Computed properties of Mo4NbN4 (I4/m)

Mo4NbN4 was derived from Ti4NbN4 (I4/m) by replacing Ti by Mo.

Method
We optimised the atoms and lattice with plane-wave r2SCAN, keeping the symmetry. For comparison we relaxed it with PBEsol and the machine-learned potential MACE-MPA-0.

Computing times, on virtual CPUs of a shared AMD EPYC server
Method | k-points | One run
r2SCAN | 9×9×9 | 69 s on 1 CPU
PBEsol | 9×9×9 | 36 s on 1 CPU
r2SCAN+SOC | 9×9×9 | 65 s on 2 CPUs
MACE-MPA-0 | n/a | under 1 s on 1 CPU
One run is the wall time to compute the 9-atom cell from scratch, at fixed geometry with those k-points, plus any analysis of its bands, orbitals and charges, which differs between methods.

The density of states is a broadened average over interpolated bands, and can be 20% or more from the value at the Fermi level itself.

Structure
{"space_group": "I4/m (No. 87)", "abc_angstrom": [6.77, 6.77, 4.256], "angles": [90, 90, 90], "sites": [["N", "8h", 0.3108, 0.0875, 0], ["Mo", "8h", 0.2312, 0.4006, 0], ["Nb", "2a", 0, 0, 0]]}

Properties
Formation energy (eV/atom): r2SCAN gives −0.500, PBEsol gives −0.554, MACE-MPA-0 gives −0.361
Volume per atom (Å³): r2SCAN gives 10.84, PBEsol gives 10.61, MACE-MPA-0 gives 11.07
Bulk modulus (GPa): MACE-MPA-0 gives 308
Density of states at E_F (states/eV per atom): r2SCAN gives 0.30, PBEsol gives 0.38
Highest phonon at Γ (cm⁻¹): PBEsol gives 569, MACE-MPA-0 gives 483

It has no band gap in r2SCAN, and the states at the Fermi level are mainly Mo d.

Stability
At 0 K, r2SCAN finds a vibration that is very soft or unstable.